Relaxed structures: CaC2

Films of CaC2 with (010) faces were cut to different thicknesses. Each has the bulk's composition, and bare surfaces. The in-plane lattice was held at the bulk's, and all atoms relaxed.

The (010) surface of CaC2 (C2/c), 4.1 Å film, relaxed in r2SCAN (VASP):
12
Lattice="7.3411 -0.05 0 -1.8537 6.3411 0 0 0 15.9441" pbc="T T F"
C 3.602 1.425 6.474
C 5.556 4.841 6.474
Ca 5.506 -0.037 6.859
C 2.744 1.546 7.375
C -0.927 4.77 7.375
Ca 0.908 3.158 7.747
Ca 4.579 3.133 8.197
C 6.414 1.521 8.569
C 2.744 4.745 8.569
Ca 1.835 -0.012 9.085
C -0.069 1.45 9.47
C 1.885 4.866 9.47

The (010) surface of CaC2 (C2/c), 6.1 Å film, relaxed in r2SCAN (VASP):
18
Lattice="7.3411 -0.05 0 -1.8537 6.3411 0 0 0 17.9872" pbc="T T F"
Ca 5.506 -0.037 6.639
C 3.688 1.561 6.564
C 5.47 4.705 6.564
C 2.746 1.573 7.391
Ca 0.908 3.158 7.426
C -0.929 4.743 7.391
C 6.623 1.322 8.464
C 2.535 4.944 8.464
Ca 4.579 3.133 8.737
Ca 1.835 -0.012 9.25
C -0.209 1.799 9.523
C 2.025 4.517 9.523
Ca 5.506 -0.037 10.561
C 3.668 1.547 10.596
C 5.49 4.719 10.596
Ca 0.908 3.158 11.348
C 2.726 1.56 11.423
C -0.909 4.756 11.423

The (010) surface of CaC2 (C2/c), 8.2 Å film, relaxed in r2SCAN (VASP):
24
Lattice="7.3411 -0.05 0 -1.8537 6.3411 0 0 0 20.0302" pbc="T T F"
C 3.69 1.551 6.499
C 5.468 4.715 6.499
Ca 5.506 -0.037 6.685
C 2.73 1.559 7.303
C -0.913 4.757 7.303
Ca 0.908 3.158 7.513
C 6.573 1.312 8.523
Ca 4.579 3.133 8.54
C 2.585 4.954 8.523
Ca 1.835 -0.012 9.1
C -0.116 1.773 9.51
C 1.933 4.544 9.51
C 3.554 1.748 10.52
C 5.604 4.519 10.52
Ca 5.506 -0.037 10.931
C 2.902 1.337 11.507
Ca 0.908 3.158 11.491
C -1.085 4.979 11.507
Ca 4.579 3.133 12.518
C 6.4 1.534 12.727
C 2.758 4.732 12.727
Ca 1.835 -0.012 13.345
C 0.019 1.576 13.531
C 1.797 4.74 13.531
